Relaxed structures: Zn3WN4

In Zn3WN4, one Zn atom in 12 (site 2 of 2) was replaced by Cd, Au or Bi. All runs used one cell of 32 atoms, in which the atoms and the lattice relaxed.

Zn3WN4 (Pmn21), relaxed in r2SCAN0:
{"group": "Pmn2_1", "cell": {"a": 6.509, "b": 5.63, "c": 5.284}, "sites": [["N", "2a", 0, 0.1711, 0.1513], ["N", "2a", 0, 0.8586, 0.6152], ["N", "4b", 0.235, 0.3255, 0.6149], ["W", "2a", 0, 0.1699, 0.5002], ["Zn", "2a", 0, 0.8328, 0.0012], ["Zn", "4b", 0.2485, 0.6676, 0.5004]]}

Cd substituting for Zn (site 2 of 2) in Zn3WN4 (Pmn21), 1 in 12, relaxed in HSE06:
32
Lattice="0.0039 -5.6976 5.3505 0.0061 5.7023 5.3554 -6.5604 0.0011 5.3468" pbc="T T T"
N -0.006 -0.826 2.09
W -0.001 0.942 2.673
N -0.017 -4.741 4.523
N -1.758 -1.861 4.745
N -3.27 0.789 4.738
Zn -1.651 -3.805 5.349
Zn -0.009 -0.933 5.307
Zn -1.644 1.903 5.347
W -3.272 -0.964 5.39
Zn -0.018 4.765 5.391
N -3.265 -0.98 7.242
N -3.161 4.81 7.152
N -0.109 -0.715 7.348
N -5.011 1.714 7.348
N -1.513 -3.839 7.398
N -1.546 1.9 7.409
Zn -3.254 -4.723 8.029
Zn -4.922 -1.897 8.037
Zn -1.631 -1.904 8.022
Zn -3.251 0.93 8.012
W -0.018 1.003 8.023
Cd -4.932 3.802 8.027
Zn -1.62 3.816 8.048
N -6.545 0.997 9.876
N -4.814 -1.853 10.112
N -1.723 -1.85 10.065
N -3.273 0.813 10.06
N -4.819 3.847 10.239
Zn -4.91 -3.823 10.652
W -3.252 -0.949 10.668
Zn -4.902 1.871 10.737
N -5.008 1.852 12.785

Cd substituting for Zn (site 2 of 2) in Zn3WN4 (Pmn21), 1 in 12, relaxed in PBEsol:
32
Lattice="0.0043 -5.6484 5.3324 0.0067 5.6535 5.3378 -6.5061 0.0012 5.3284" pbc="T T T"
N -0.004 -0.841 2.071
W -0.001 0.934 2.663
N -0.018 -4.707 4.523
N -1.726 -1.857 4.718
N -3.242 0.805 4.709
Zn -1.637 -3.773 5.336
Zn -0.01 -0.932 5.293
Zn -1.629 1.888 5.335
W -3.244 -0.954 5.372
Zn -0.022 4.719 5.38
N -3.126 4.779 7.138
N -3.238 -0.968 7.234
N -0.115 -0.727 7.307
N -4.949 1.704 7.308
N -1.518 -3.795 7.361
N -1.551 1.896 7.372
Zn -3.225 -4.674 8.01
Zn -4.878 -1.882 8.018
Zn -1.617 -1.891 8.002
Zn -3.221 0.929 7.99
W -0.017 0.996 7.995
Cd -4.886 3.772 8.011
Zn -1.608 3.783 8.03
N -6.491 0.985 9.858
N -1.69 -1.846 10.021
N -3.246 0.831 10.013
N -4.795 -1.848 10.067
N -4.799 3.803 10.207
Zn -4.872 -3.79 10.619
W -3.225 -0.939 10.626
Zn -4.862 1.852 10.708
N -4.944 1.847 12.733

Cd substituting for Zn (site 2 of 2) in Zn3WN4 (Pmn21), 1 in 12, relaxed in r2SCAN:
32
Lattice="0.004 -5.6759 5.3429 0.0067 5.6813 5.3486 -6.5366 0.0012 5.3392" pbc="T T T"
N -0.006 -0.839 2.081
W -0.001 0.936 2.669
N -0.018 -4.727 4.527
N -1.741 -1.861 4.732
N -3.257 0.8 4.724
Zn -1.644 -3.79 5.344
Zn -0.01 -0.936 5.302
Zn -1.637 1.898 5.342
W -3.259 -0.959 5.385
Zn -0.02 4.741 5.389
N -3.141 4.803 7.148
N -3.252 -0.974 7.245
N -0.117 -0.72 7.327
N -4.98 1.703 7.326
N -1.517 -3.818 7.38
N -1.553 1.903 7.391
Zn -3.241 -4.696 8.022
Zn -4.902 -1.892 8.031
Zn -1.625 -1.9 8.014
Zn -3.237 0.933 8.004
W -0.019 1.001 8.011
Cd -4.911 3.786 8.02
Zn -1.616 3.802 8.042
N -6.521 0.991 9.873
N -1.704 -1.849 10.044
N -3.261 0.827 10.038
N -4.808 -1.852 10.093
N -4.813 3.827 10.231
Zn -4.894 -3.809 10.637
W -3.238 -0.943 10.649
Zn -4.884 1.863 10.727
N -4.976 1.852 12.762

Cd substituting for Zn (site 2 of 2) in Zn3WN4 (Pmn21), 1 in 12, relaxed in r2SCAN0:
32
Lattice="0.004 -5.6701 5.3176 0.0062 5.6753 5.3231 -6.5299 0.0013 5.3141" pbc="T T T"
N -0.006 -0.827 2.078
W -0.001 0.935 2.656
N -0.018 -4.72 4.499
N -1.749 -1.852 4.716
N -3.254 0.789 4.709
Zn -1.644 -3.785 5.315
Zn -0.009 -0.932 5.273
Zn -1.637 1.896 5.312
W -3.257 -0.958 5.359
Zn -0.018 4.738 5.358
N -3.145 4.791 7.111
N -3.249 -0.974 7.203
N -0.11 -0.713 7.302
N -4.986 1.703 7.301
N -1.507 -3.82 7.353
N -1.541 1.893 7.363
Zn -3.239 -4.695 7.979
Zn -4.899 -1.889 7.987
Zn -1.623 -1.896 7.971
Zn -3.236 0.929 7.962
W -0.019 0.998 7.974
Cd -4.908 3.782 7.976
Zn -1.614 3.797 7.998
N -6.514 0.992 9.819
N -1.713 -1.841 10.003
N -3.258 0.814 9.998
N -4.793 -1.844 10.051
N -4.798 3.829 10.179
Zn -4.887 -3.804 10.584
W -3.235 -0.942 10.601
Zn -4.878 1.864 10.671
N -4.982 1.844 12.707

Au substituting for Zn (site 2 of 2) in Zn3WN4 (Pmn21), 1 in 12, spin-polarized, relaxed in HSE06:
32
Lattice="0.048 -5.7116 5.3911 0.0451 5.685 5.3633 -6.4819 -0.0118 5.3211" pbc="T T T"
N -0.006 -0.84 2.084
N 0.025 -4.765 4.541
N -1.693 -1.894 4.732
N -3.2 0.775 4.743
Zn 0.045 -0.96 5.247
Zn -1.599 -3.83 5.372
W -3.178 -0.98 5.4
Zn -1.581 1.88 5.356
Zn 0.015 4.754 5.411
N -3.137 -0.979 7.248
N -3.187 4.748 7.173
N -0.021 -0.747 7.256
N -4.93 1.692 7.331
N -1.457 -3.86 7.415
N -1.45 1.863 7.428
Zn -4.829 -1.903 7.987
Zn -1.527 -1.939 8.038
W -6.458 0.938 7.988
Zn -3.193 0.948 8.034
W 0.069 0.965 8.044
Zn -1.588 3.787 8.043
Zn -3.172 -4.748 8.081
Au -4.976 4.093 8.281
N -6.423 0.971 9.85
N -4.693 -1.903 10.062
N -1.634 -1.883 10.107
N -3.168 0.745 10.083
N -4.67 3.738 10.326
Zn -4.801 -3.848 10.707
W -3.18 -1.011 10.695
Zn -4.794 1.781 10.741
N -4.867 1.824 12.798

Au substituting for Zn (site 2 of 2) in Zn3WN4 (Pmn21), 1 in 12, spin-polarized, relaxed in PBEsol:
32
Lattice="0.0051 -5.6431 5.3825 0.0126 5.6207 5.3586 -6.4572 -0.0155 5.3597" pbc="T T T"
N -0.023 -0.838 2.078
W 0.003 0.95 2.671
N -0.018 -4.706 4.557
N -1.719 -1.88 4.727
N -3.214 0.796 4.753
Zn -0.002 -0.96 5.283
Zn -1.635 -3.783 5.378
W -3.222 -0.969 5.399
Zn -1.596 1.864 5.37
Zn -0.055 4.708 5.417
N -3.144 4.716 7.125
N -3.171 -0.968 7.267
N -0.045 -0.795 7.291
N -1.525 -3.806 7.398
N -4.919 1.714 7.351
N -1.496 1.842 7.408
Zn -4.834 -1.887 8.026
Zn -1.558 -1.912 8.042
Zn -3.211 0.949 8.039
Zn -3.198 -4.698 8.102
Zn -1.624 3.741 8.055
Au -4.795 3.987 8.313
N -6.442 0.943 9.903
N -4.766 -1.89 10.066
N -1.674 -1.879 10.065
N -3.219 0.786 10.055
N -4.798 3.698 10.386
Zn -4.846 -3.786 10.737
W -3.219 -0.988 10.657
Zn -4.831 1.753 10.787
N -4.886 1.801 12.817
W -6.432 0.92 13.406

Au substituting for Zn (site 2 of 2) in Zn3WN4 (Pmn21), 1 in 12, spin-polarized, relaxed in r2SCAN:
32
Lattice="0.0473 -5.6867 5.3862 0.0414 5.6547 5.3526 -6.4654 -0.0127 5.3159" pbc="T T T"
N 0 -0.848 2.07
N 0.022 -4.743 4.553
N -1.683 -1.894 4.715
N -3.194 0.786 4.732
Zn 0.043 -0.969 5.236
Zn -1.597 -3.812 5.369
W -3.168 -0.975 5.396
Zn -1.577 1.871 5.351
Zn 0.015 4.718 5.394
N -0.045 -0.759 7.229
N -3.159 4.731 7.156
N -3.13 -0.971 7.254
N -4.905 1.694 7.314
N -1.465 -3.84 7.399
N -1.457 1.859 7.408
Zn -4.813 -1.9 7.987
Zn -1.525 -1.934 8.033
W -6.442 0.934 7.976
Zn -3.184 0.956 8.027
W 0.065 0.953 8.033
Zn -1.59 3.769 8.026
Zn -3.164 -4.73 8.078
Au -4.995 4.062 8.291
N -6.409 0.958 9.846
N -4.696 -1.905 10.045
N -1.618 -1.888 10.082
N -3.161 0.757 10.059
N -4.671 3.701 10.327
Zn -4.793 -3.827 10.698
W -3.168 -1.008 10.677
Zn -4.784 1.756 10.737
N -4.845 1.809 12.778

Au substituting for Zn (site 2 of 2) in Zn3WN4 (Pmn21), 1 in 12, spin-polarized, relaxed in r2SCAN0:
32
Lattice="0.0494 -5.6825 5.3608 0.0432 5.6569 5.3342 -6.4497 -0.0093 5.2918" pbc="T T T"
N -0.008 -0.839 2.076
N 0.025 -4.744 4.518
N -1.685 -1.885 4.706
N -3.186 0.774 4.716
Zn 0.043 -0.958 5.216
Zn -1.59 -3.809 5.341
Zn -1.574 1.874 5.326
W -3.163 -0.974 5.373
Zn 0.012 4.727 5.385
N -3.171 4.73 7.135
N -3.121 -0.971 7.214
N -0.021 -0.745 7.215
N -4.902 1.684 7.288
N -1.448 -3.839 7.373
N -1.444 1.857 7.385
Zn -4.804 -1.892 7.94
W -6.425 0.935 7.944
Zn -3.154 -4.717 8.036
Zn -1.518 -1.928 7.992
Zn -3.175 0.948 7.988
W 0.068 0.961 7.999
Zn -1.584 3.767 8
Au -4.942 4.066 8.231
N -6.392 0.968 9.799
N -4.671 -1.892 10.004
N -1.624 -1.872 10.048
N -3.153 0.747 10.026
N -4.656 3.725 10.281
Zn -4.777 -3.826 10.644
W -3.164 -1.003 10.633
Zn -4.771 1.775 10.683
N -4.84 1.816 12.728

Bi substituting for Zn (site 2 of 2) in Zn3WN4 (Pmn21), 1 in 12, spin-polarized, relaxed in HSE06:
32
Lattice="-0.0125 -5.7727 5.3955 0.0038 5.7616 5.3835 -6.5815 -0.0152 5.3948" pbc="T T T"
N -0.04 -0.86 2.158
W -0.021 0.93 2.69
N -0.043 -4.822 4.537
N -1.788 -1.898 4.792
N -3.263 0.763 4.776
Zn -0.014 -0.933 5.297
Zn -1.675 -3.863 5.379
Zn -1.644 1.937 5.37
W -3.266 -0.982 5.478
Zn -0.054 4.839 5.482
N -3.231 -1.019 7.331
N -0.156 -0.618 7.334
N -5.012 1.514 7.31
N -1.533 -3.914 7.426
N -1.579 1.967 7.449
Zn -3.272 -4.791 8.1
Zn -1.606 -1.965 8.093
Zn -4.935 -1.916 8.123
Zn -3.225 0.9 8.053
W -0.049 1.071 8.062
Zn -1.685 3.873 8.1
Bi -5.085 3.677 8.168
N -6.562 0.991 9.95
N -1.724 -1.886 10.128
N -3.309 0.837 10.087
N -4.837 -1.9 10.243
N -4.85 3.873 10.457
Zn -4.93 -3.909 10.679
W -3.245 -0.938 10.693
Zn -4.923 1.838 10.874
N -3.128 -0.824 12.5
N -5.026 1.879 12.911

Bi substituting for Zn (site 2 of 2) in Zn3WN4 (Pmn21), 1 in 12, spin-polarized, relaxed in PBEsol:
32
Lattice="-0.0098 -5.7197 5.3731 0.0018 5.7146 5.3675 -6.5226 -0.0095 5.3752" pbc="T T T"
N -0.038 -0.88 2.141
W -0.028 0.921 2.678
N -0.047 -4.784 4.533
N -3.231 0.786 4.746
N -1.756 -1.89 4.765
Zn -0.019 -0.927 5.285
Zn -1.658 -3.825 5.361
Zn -1.629 1.925 5.357
W -3.235 -0.964 5.463
Zn -0.062 4.802 5.472
N -3.201 -1.004 7.33
N -0.155 -0.636 7.303
N -4.954 1.499 7.257
N -1.535 -3.86 7.385
N -1.587 1.963 7.408
Zn -3.196 0.904 8.028
W -0.048 1.069 8.031
Zn -3.237 -4.734 8.077
Zn -4.887 -1.895 8.099
Zn -1.581 -1.945 8.068
Bi -4.99 3.659 8.136
Zn -1.675 3.842 8.087
N -6.506 0.99 9.93
N -3.284 0.864 10.041
N -1.689 -1.874 10.084
N -4.815 -1.886 10.194
N -4.833 3.843 10.442
Zn -4.891 -3.869 10.631
W -3.219 -0.922 10.64
Zn -4.884 1.833 10.839
N -3.108 -0.807 12.47
N -4.957 1.88 12.858

Bi substituting for Zn (site 2 of 2) in Zn3WN4 (Pmn21), 1 in 12, spin-polarized, relaxed in r2SCAN:
32
Lattice="-0.0115 -5.7467 5.388 0.0048 5.741 5.3818 -6.5537 -0.0125 5.389" pbc="T T T"
N -0.04 -0.874 2.151
W -0.024 0.925 2.685
N -0.046 -4.804 4.539
N -1.771 -1.895 4.78
N -3.246 0.777 4.763
Zn -0.016 -0.932 5.294
Zn -1.667 -3.842 5.374
Zn -1.635 1.933 5.367
W -3.25 -0.972 5.48
Zn -0.056 4.82 5.486
N -3.213 -1.009 7.342
N -0.157 -0.626 7.318
N -4.98 1.502 7.282
N -1.537 -3.886 7.409
N -1.586 1.968 7.433
Zn -3.211 0.905 8.048
Zn -3.255 -4.759 8.094
Zn -1.592 -1.955 8.087
Zn -4.911 -1.907 8.117
W -0.049 1.072 8.053
Zn -1.681 3.86 8.101
Bi -5.044 3.664 8.168
N -6.534 0.99 9.95
N -1.703 -1.879 10.113
N -3.296 0.856 10.071
N -4.828 -1.894 10.22
N -4.842 3.861 10.47
Zn -4.911 -3.888 10.662
W -3.232 -0.928 10.676
Zn -4.903 1.837 10.87
N -3.114 -0.807 12.496
N -4.99 1.883 12.896

Bi substituting for Zn (site 2 of 2) in Zn3WN4 (Pmn21), 1 in 12, spin-polarized, relaxed in r2SCAN0:
32
Lattice="-0.015 -5.7453 5.3643 0.0056 5.7361 5.3544 -6.552 -0.0167 5.365" pbc="T T T"
N -0.043 -0.862 2.15
W -0.02 0.922 2.674
N -0.046 -4.801 4.514
N -3.246 0.761 4.749
N -1.782 -1.889 4.765
Zn -1.672 -3.844 5.347
Zn -0.015 -0.931 5.265
Zn -1.635 1.931 5.338
W -3.253 -0.976 5.451
Zn -0.055 4.814 5.456
N -3.218 -1.013 7.296
N -0.159 -0.616 7.29
N -4.989 1.499 7.265
N -1.528 -3.894 7.383
N -1.574 1.96 7.406
Zn -1.6 -1.957 8.043
Zn -3.21 0.899 8.005
W -0.05 1.066 8.018
Zn -3.257 -4.763 8.053
Zn -4.913 -1.91 8.078
Bi -5.067 3.653 8.13
Zn -1.68 3.856 8.056
N -6.531 0.984 9.897
N -3.295 0.84 10.027
N -1.714 -1.876 10.067
N -4.817 -1.893 10.186
N -4.83 3.856 10.408
Zn -4.91 -3.89 10.616
W -3.23 -0.93 10.629
Zn -4.9 1.83 10.816
N -3.101 -0.806 12.424
N -5.003 1.87 12.842
